Relaxed structures: CaAu2Si2

One point defect at a time was put into CaAu2Si2: Ca vacancy; Au vacancy. The perfect cell has 25 atoms. Its lattice was held, and the atoms relaxed.

CaAu2Si2 (I4/mmm), relaxed in SOGGA (VASP):
{"group": "I4/mmm", "cell": {"a": 4.28, "c": 9.988}, "sites": [["Au", "4d", 0, 0.5, 0.25], ["Ca", "2a", 0, 0, 0], ["Si", "4e", 0, 0, 0.3845]]}

CaAu2Si2 (I4/mmm), relaxed in r2SCAN+SOC (our DFT code):
{"group": "I4/mmm", "cell": {"a": 4.324, "c": 10.019}, "sites": [["Au", "4d", 0, 0.5, 0.25], ["Ca", "2a", 0, 0, 0], ["Si", "4e", 0, 0, 0.3845]]}

A neutral Ca vacancy in CaAu2Si2 (I4/mmm), 25-atom cell, relaxed in r2SCAN (our DFT code):
{"group": "I4/m", "cell": {"a": 9.686, "c": 10.046}, "sites": [["Au", "4d", 0, 0.5, 0.25], ["Au", "16i", 0.1008, 0.1999, 0.2512], ["Ca", "8h", 0.1018, 0.6993, 0.5], ["Si", "4e", 0, 0, 0.3847], ["Si", "16i", 0.0979, 0.7024, 0.1154]]}

A neutral Ca vacancy in CaAu2Si2 (I4/mmm), 25-atom cell, relaxed in PBEsol (our DFT code):
{"group": "I4/m", "cell": {"a": 9.629, "c": 9.985}, "sites": [["Au", "4d", 0, 0.5, 0.25], ["Au", "16i", 0.1008, 0.2001, 0.2515], ["Ca", "8h", 0.1016, 0.6993, 0.5], ["Si", "4e", 0, 0, 0.384], ["Si", "16i", 0.0978, 0.7026, 0.1161]]}

A neutral Ca vacancy in CaAu2Si2 (I4/mmm), 25-atom cell, relaxed in SOGGA (VASP):
{"group": "I4/m", "cell": {"a": 9.571, "c": 9.988}, "sites": [["Au", "4d", 0, 0.5, 0.25], ["Au", "16i", 0.1008, 0.2001, 0.2512], ["Ca", "8h", 0.1013, 0.6994, 0.5], ["Si", "4e", 0, 0, 0.3842], ["Si", "16i", 0.0979, 0.7025, 0.1159]]}

A neutral Ca vacancy in CaAu2Si2 (I4/mmm), 25-atom cell, relaxed in r2SCAN+SOC (our DFT code):
{"group": "I4/m", "cell": {"a": 9.669, "c": 10.019}, "sites": [["Au", "4d", 0, 0.5, 0.25], ["Au", "16i", 0.1009, 0.2002, 0.2515], ["Ca", "8h", 0.1016, 0.6992, 0.5], ["Si", "4e", 0, 0, 0.384], ["Si", "16i", 0.0977, 0.7027, 0.116]]}

A neutral Au vacancy in CaAu2Si2 (I4/mmm), 25-atom cell, relaxed in r2SCAN (our DFT code):
{"group": "I-4", "cell": {"a": 9.686, "c": 10.046}, "sites": [["Au", "2c", 0, 0.5, 0.25], ["Au", "8g", 0.0866, 0.2027, 0.2489], ["Au", "8g", 0.0919, 0.2143, 0.7532], ["Ca", "2b", 0, 0, 0.5], ["Ca", "8g", 0.1013, 0.6967, 0.9957], ["Si", "4e", 0, 0, 0.1156], ["Si", "8g", 0.104, 0.7055, 0.6176], ["Si", "8g", 0.1063, 0.7016, 0.3869]]}

A neutral Au vacancy in CaAu2Si2 (I4/mmm), 25-atom cell, relaxed in PBEsol (our DFT code):
{"group": "I-4", "cell": {"a": 9.629, "c": 9.985}, "sites": [["Au", "2c", 0, 0.5, 0.25], ["Au", "8g", 0.0895, 0.2021, 0.2498], ["Au", "8g", 0.0937, 0.2119, 0.753], ["Ca", "2b", 0, 0, 0.5], ["Ca", "8g", 0.1015, 0.6974, 0.9967], ["Si", "4e", 0, 0, 0.1165], ["Si", "8g", 0.1017, 0.7026, 0.6186], ["Si", "8g", 0.1056, 0.7016, 0.386]]}

A neutral Au vacancy in CaAu2Si2 (I4/mmm), 25-atom cell, relaxed in SOGGA (VASP):
{"group": "I-4", "cell": {"a": 9.571, "c": 9.988}, "sites": [["Au", "2c", 0, 0.5, 0.25], ["Au", "8g", 0.0913, 0.202, 0.25], ["Au", "8g", 0.0949, 0.2102, 0.7526], ["Ca", "2b", 0, 0, 0.5], ["Ca", "8g", 0.1013, 0.6978, 0.9971], ["Si", "4e", 0, 0, 0.1164], ["Si", "8g", 0.1005, 0.7008, 0.6189], ["Si", "8g", 0.1045, 0.7015, 0.3863]]}

A neutral Au vacancy in CaAu2Si2 (I4/mmm), 25-atom cell, relaxed in r2SCAN+SOC (our DFT code):
{"group": "I-4", "cell": {"a": 9.669, "c": 10.019}, "sites": [["Au", "2c", 0, 0.5, 0.25], ["Au", "8g", 0.086, 0.203, 0.2487], ["Au", "8g", 0.0916, 0.2135, 0.7532], ["Ca", "2b", 0, 0, 0.5], ["Ca", "8g", 0.1014, 0.6965, 0.9955], ["Si", "4e", 0, 0, 0.1161], ["Si", "8g", 0.1046, 0.7057, 0.6186], ["Si", "8g", 0.1066, 0.7014, 0.3866]]}
